Relaxed structures: Cu2SiS3

In Cu2SiS3, every S atom was replaced by Se or Te. Each began in the structure of Cu2SiS3, and the atoms and the lattice relaxed within its symmetry.

Cu2SiSe3 (Imm2), relaxed in LDA (CP2K):
{"group": "Imm2", "cell": {"a": 3.872, "b": 11.412, "c": 5.431}, "sites": [["Cu", "4d", 0, 0.3354, 0.9976], ["Se", "2b", 0, 0.5, 0.2668], ["Se", "4d", 0, 0.1673, 0.2538], ["Si", "2a", 0, 0, 0.0307]]}

Cu2SiTe3 (Imm2), relaxed in LDA (CP2K):
{"group": "Imm2", "cell": {"a": 4.201, "b": 12.373, "c": 5.824}, "sites": [["Cu", "4d", 0, 0.3337, 0.0006], ["Si", "2a", 0, 0, 0.9747], ["Te", "2b", 0, 0.5, 0.7459], ["Te", "4d", 0, 0.17, 0.739]]}

Cu2SiSe3 (Imm2), held on the lattice of Cu2SiS3, relaxed in LDA (CP2K):
{"group": "Imm2", "cell": {"a": 3.61, "b": 10.755, "c": 5.156}, "sites": [["Cu", "4d", 0, 0.3425, 0.0047], ["Se", "2b", 0, 0.5, 0.7266], ["Se", "4d", 0, 0.1731, 0.751], ["Si", "2a", 0, 0, 0.9619]]}
